Hexagonal La3O from first principles

This crystal was modelled from Y3O (P6322) by replacing Y by La.

Method
Structure relaxed by PBEsol in our DFT code. Also run on that structure: r2SCAN+SOC (VASP). Relaxed separately: the hybrid HSE06 (our DFT code) and the machine-learned potential SevenNet-l3i5.

Computing times, on virtual CPUs of a shared AMD EPYC server
Method | k-points | One run
PBEsol (our DFT code) | 7×7×7 | 57 s on 1 CPU
r2SCAN (our DFT code) | 7×7×7 | 60 s on 1 CPU
r2SCAN+SOC (VASP) | 7×7×7 | not given
HSE06 (our DFT code) | 6×6×6 | 88 s on 6 CPUs
SevenNet-l3i5 | n/a | under 1 s on 1 CPU
One run is the wall time to compute the 8-atom cell from scratch, at fixed geometry with those k-points, plus any analysis of its bands, orbitals and charges, which differs between methods.

HSE06 tends to make a metal's bands too wide and its moments too large, so a GGA is often nearer to measurement. The density of states is a broadened average over interpolated bands, and can be 20% or more from the value at the Fermi level itself.

Structure
{"space_group": "P6322 (No. 182)", "abc_angstrom": [6.43, 6.43, 5.868], "angles": [90, 90, 120], "sites": [["O", "2c", 0.3333, 0.6667, 0.25], ["La", "6g", 0, 0.3534, 0]]}

Properties
Formation energy (eV/atom): PBEsol gives −1.376, HSE06 gives −1.363, SevenNet-l3i5 gives −1.372
Volume per atom (Å³): PBEsol gives 26.26, HSE06 gives 28.11, SevenNet-l3i5 gives 27.72
Bulk modulus (GPa): PBEsol gives 50
Density of states at E_F (states/eV per atom): PBEsol gives 1.20, HSE06 gives 0.98, r2SCAN+SOC gives 1.07
Shear modulus (GPa): PBEsol gives 19
Debye temperature from elasticity (K): PBEsol gives 186
Highest phonon at Γ (cm⁻¹): PBEsol gives 279, HSE06 gives 245, SevenNet-l3i5 gives 261

It has no band gap in PBEsol, and the states at the Fermi level are mainly La d. It has none in HSE06 either.

Stability
At 0 K, PBEsol finds no imaginary vibration at the zone centre, though SevenNet-l3i5 finds it unstable against strain.